Relaxed structures: NbSnS4

Sheets with different numbers of (100) layers were taken from layered NbSnS4, stacked as in the bulk. Indices refer to the conventional cell of the ordered crystal (P2/m). On the hexagonal axes of the simpler crystal in which Nb and Sn aren't told apart, (100) is of the type {0001}. Each sheet stands free in vacuum, and its atoms and in-plane lattice relaxed.

A sheet of NbSnS4 (P2/m), 4 layers, relaxed in PBE+D3(BJ):
24
Lattice="6.4537 0 0 0 3.5083 0 0 0 32.7034" pbc="T T F"
S 2.255 0 6.533
S 5.163 1.754 6.471
Sn 6.452 0 7.797
Nb 3.179 1.754 8.095
S 4.293 0 9.408
S 1.161 1.754 9.372
S 2.272 0 12.118
S 5.289 1.754 12.113
Sn 0.067 0 13.552
Nb 3.286 1.754 13.568
S 4.313 0 14.997
S 1.292 1.754 15.009
S 2.345 0 17.706
S 5.367 1.754 17.694
Nb 3.372 1.754 19.135
Sn 0.137 0 19.152
S 4.387 0 20.585
S 1.369 1.754 20.59
S 2.366 0 23.295
S 5.497 1.754 23.331
Nb 3.479 1.754 24.609
Sn 0.206 0 24.907
S 4.403 0 26.171
S 1.496 1.754 26.233
